SnZrTe3 (R3m)

SnZrTe3 was derived from PbZrS3 (R3m; itself made from BaHfS3 by substitution) by replacing Pb by Sn, then replacing S by Te.

Structure relaxed by PBEsol in a DFT program. Relaxed separately: the machine-learned potential SevenNet-l3i5 and r2SCAN.

Computing times, on virtual CPUs of a shared Intel Xeon (Granite Rapids) server
Method | k-points | One run
PBEsol | 7×7×7 | 81 s on 1 CPU
r2SCAN | 7×7×7 | 98 s on 1 CPU
SevenNet-l3i5 | n/a | under 1 s on 1 CPU
One run is the wall time to compute the 5-atom cell from scratch, at fixed geometry with those k-points, plus any analysis of its bands, orbitals and charges, which differs between methods.

A machine-learned potential finds that this structure, once disturbed, distorts and gains at least 108 meV per atom. The density of states is a broadened average over interpolated bands, and can be 20% or more from the value at the Fermi level itself.

data_SnZrTe3
_symmetry_space_group_name_H-M 'R3m'
_symmetry_Int_Tables_number 160
_cell_length_a 7.888
_cell_length_b 7.888
_cell_length_c 10.175
_cell_angle_alpha 90
_cell_angle_beta 90
_cell_angle_gamma 120
loop_
_atom_site_label
_atom_site_fract_x
_atom_site_fract_y
_atom_site_fract_z
Te1 0.0029 0.5015 0.0411
Zr1 0 0 0.5457
Sn1 0 0 0.8878

Formation energy (eV/atom): PBEsol gives −0.389, SevenNet-l3i5 gives −0.426
Volume per atom (Å³): PBEsol gives 36.55, SevenNet-l3i5 gives 37.54, r2SCAN gives 38.23
Density of states at E_F (states/eV per atom): PBEsol gives 0.25, r2SCAN gives 0.17

It has no band gap in PBEsol, and the states at the Fermi level are mainly Te p and Zr d.

At 0 K, SevenNet-l3i5 finds it unstable, with imaginary vibration at the zone centre (down to 30i cm⁻¹).